Relaxed structures: BeInAlSe4

One point defect at a time was put into BeInAlSe4: Be vacancy; Al-on-Be antisite; Al-on-In antisite. The perfect cell has 56 atoms. Its lattice was held, and the atoms relaxed.

BeInAlSe4 (I-4), relaxed in r2SCAN:
{"group": "I-4", "cell": {"a": 5.629, "c": 10.722}, "sites": [["Al", "2c", 0, 0.5, 0.25], ["Be", "2a", 0, 0, 0], ["In", "2d", 0, 0.5, 0.75], ["Se", "8g", 0.2262, 0.2576, 0.1089]]}

A neutral Be vacancy in BeInAlSe4 (I-4), 56-atom cell, relaxed in r2SCAN:
{"group": "C2", "cell": {"a": 15.92, "b": 21.444, "c": 11.257, "beta": 135.0}, "sites": [["Al", "4c", 0.0006, 0.3748, 0.7533], ["Al", "4c", 0.005, 0.873, 0.2541], ["Al", "4c", 0.2463, 0.1273, 0.7359], ["Al", "4c", 0.2479, 0.6237, 0.7474], ["Be", "2a", 0, 0.4987, 0], ["Be", "2a", 0, 0.9982, 0], ["Be", "2b", 0, 0.4969, 0.5], ["Be", "4c", 0.2478, 0.7527, 0.5003], ["Be", "4c", 0.2485, 0.2505, 0.9985], ["In", "4c", 0.0014, 0.6235, 0.2522], ["In", "4c", 0.0077, 0.1282, 0.2531], ["In", "4c", 0.244, 0.875, 0.7404], ["In", "4c", 0.2479, 0.8744, 0.2486], ["Se", "4c", 0.0809, 0.0601, 0.6522], ["Se", "4c", 0.112, 0.945, 0.9819], ["Se", "4c", 0.1133, 0.4443, 0.4839], ["Se", "4c", 0.1159, 0.4456, 0.9888], ["Se", "4c", 0.1184, 0.8006, 0.2495], ["Se", "4c", 0.1187, 0.9417, 0.4795], ["Se", "4c", 0.1197, 0.3036, 0.2537], ["Se", "4c", 0.1211, 0.3047, 0.7582], ["Se", "4c", 0.1221, 0.8033, 0.7615], ["Se", "4c", 0.1281, 0.553, 0.7412], ["Se", "4c", 0.1299, 0.0534, 0.2433], ["Se", "4c", 0.1313, 0.5537, 0.2445], ["Se", "4c", 0.1357, 0.6952, 0.5153], ["Se", "4c", 0.1374, 0.2003, 0.5121], ["Se", "4c", 0.138, 0.1938, 0.017], ["Se", "4c", 0.1435, 0.691, 0.0198]]}

A neutral Be vacancy in BeInAlSe4 (I-4), 56-atom cell, relaxed in PBEsol:
{"group": "C2", "cell": {"a": 15.776, "b": 21.248, "c": 11.155, "beta": 135.0}, "sites": [["Al", "4c", 0.0007, 0.3746, 0.2532], ["Al", "4c", 0.0051, 0.8731, 0.7544], ["Al", "4c", 0.246, 0.1266, 0.2363], ["Al", "4c", 0.248, 0.6234, 0.2473], ["Be", "2a", 0, 0.4966, 0], ["Be", "2b", 0, 0.4988, 0.5], ["Be", "2b", 0, 0.9985, 0.5], ["Be", "4c", 0.2479, 0.7522, 0.0004], ["Be", "4c", 0.2488, 0.25, 0.4985], ["In", "4c", 0.0015, 0.6233, 0.7525], ["In", "4c", 0.007, 0.1272, 0.754], ["In", "4c", 0.2446, 0.8749, 0.2407], ["In", "4c", 0.2478, 0.8743, 0.7485], ["Se", "4c", 0.0818, 0.057, 0.1537], ["Se", "4c", 0.1139, 0.9465, 0.4821], ["Se", "4c", 0.1156, 0.4458, 0.9844], ["Se", "4c", 0.1167, 0.799, 0.7462], ["Se", "4c", 0.1179, 0.3017, 0.7497], ["Se", "4c", 0.118, 0.4471, 0.4892], ["Se", "4c", 0.1194, 0.3029, 0.2543], ["Se", "4c", 0.1203, 0.8018, 0.2574], ["Se", "4c", 0.1213, 0.9437, 0.9803], ["Se", "4c", 0.1296, 0.551, 0.2446], ["Se", "4c", 0.1316, 0.0514, 0.7474], ["Se", "4c", 0.1329, 0.5516, 0.7483], ["Se", "4c", 0.1336, 0.6968, 0.015], ["Se", "4c", 0.1352, 0.2014, 0.0121], ["Se", "4c", 0.1362, 0.1949, 0.5159], ["Se", "4c", 0.1405, 0.6926, 0.519]]}

A neutral Al-on-Be antisite in BeInAlSe4 (I-4), 56-atom cell, relaxed in r2SCAN:
{"group": "I-4", "cell": {"a": 11.257, "c": 21.444}, "sites": [["Al", "2b", 0, 0, 0.5], ["Al", "8g", 0, 0.2484, 0.1249], ["Al", "8g", 0.0014, 0.2545, 0.6268], ["Be", "2a", 0, 0, 0], ["Be", "4f", 0, 0.5, 0], ["Be", "8g", 0.2489, 0.2502, 0.7498], ["In", "8g", 0.0003, 0.7509, 0.8751], ["In", "8g", 0.0033, 0.7439, 0.3719], ["Se", "8g", 0.1119, 0.3699, 0.0541], ["Se", "8g", 0.1125, 0.3705, 0.5541], ["Se", "8g", 0.1128, 0.8708, 0.054], ["Se", "8g", 0.1187, 0.6397, 0.1969], ["Se", "8g", 0.1189, 0.137, 0.6963], ["Se", "8g", 0.1211, 0.8639, 0.5574], ["Se", "8g", 0.1212, 0.6352, 0.6965], ["Se", "8g", 0.1212, 0.1377, 0.196]]}

A neutral Al-on-Be antisite in BeInAlSe4 (I-4), 56-atom cell, relaxed in PBEsol:
{"group": "I-4", "cell": {"a": 11.155, "c": 21.248}, "sites": [["Al", "2a", 0, 0, 0], ["Al", "8g", 0.0001, 0.2485, 0.6249], ["Al", "8g", 0.0014, 0.2546, 0.1269], ["Be", "2b", 0, 0, 0.5], ["Be", "4f", 0, 0.5, 0], ["Be", "8g", 0.2489, 0.2499, 0.2498], ["In", "8g", 0.0003, 0.7509, 0.3751], ["In", "8g", 0.0032, 0.744, 0.872], ["Se", "8g", 0.1142, 0.3683, 0.5524], ["Se", "8g", 0.1147, 0.3689, 0.0525], ["Se", "8g", 0.115, 0.8691, 0.5523], ["Se", "8g", 0.1169, 0.6374, 0.6986], ["Se", "8g", 0.1171, 0.1344, 0.198], ["Se", "8g", 0.1196, 0.1356, 0.6977], ["Se", "8g", 0.1197, 0.6327, 0.1984], ["Se", "8g", 0.1244, 0.861, 0.056]]}

A neutral Al-on-In antisite in BeInAlSe4 (I-4), 56-atom cell, relaxed in r2SCAN:
{"group": "I-4", "cell": {"a": 11.257, "c": 21.444}, "sites": [["Al", "2a", 0, 0, 0], ["Al", "2b", 0, 0, 0.5], ["Al", "2d", 0, 0.5, 0.75], ["Al", "4f", 0, 0.5, 0.0007], ["Al", "8g", 0.2471, 0.7473, 0.7506], ["Be", "8g", 0.0013, 0.2492, 0.3746], ["Be", "8g", 0.0027, 0.7466, 0.8744], ["In", "2c", 0, 0.5, 0.25], ["In", "4e", 0, 0, 0.2492], ["In", "8g", 0.2491, 0.7497, 0.4999], ["Se", "8g", 0.111, 0.1244, 0.9293], ["Se", "8g", 0.1124, 0.6217, 0.4287], ["Se", "8g", 0.1143, 0.1201, 0.4292], ["Se", "8g", 0.1148, 0.6195, 0.93], ["Se", "8g", 0.1182, 0.3699, 0.8155], ["Se", "8g", 0.1282, 0.8638, 0.3204], ["Se", "8g", 0.1296, 0.8634, 0.8213], ["Se", "8g", 0.1309, 0.3612, 0.3199]]}

A neutral Al-on-In antisite in BeInAlSe4 (I-4), 56-atom cell, relaxed in PBEsol:
{"group": "I-4", "cell": {"a": 11.155, "c": 21.248}, "sites": [["Al", "2a", 0, 0, 0], ["Al", "2b", 0, 0, 0.5], ["Al", "2d", 0, 0.5, 0.75], ["Al", "4f", 0, 0.5, 0.0006], ["Al", "8g", 0.2473, 0.7476, 0.7506], ["Be", "8g", 0.0013, 0.2492, 0.3746], ["Be", "8g", 0.0028, 0.7468, 0.8744], ["In", "2c", 0, 0.5, 0.25], ["In", "4e", 0, 0, 0.2493], ["In", "8g", 0.2491, 0.7498, 0.4999], ["Se", "8g", 0.1131, 0.1228, 0.9277], ["Se", "8g", 0.1145, 0.62, 0.4271], ["Se", "8g", 0.1165, 0.1184, 0.4275], ["Se", "8g", 0.1171, 0.6177, 0.9283], ["Se", "8g", 0.1201, 0.3716, 0.8172], ["Se", "8g", 0.1298, 0.8659, 0.3221], ["Se", "8g", 0.1314, 0.8657, 0.8229], ["Se", "8g", 0.1325, 0.3636, 0.3216]]}
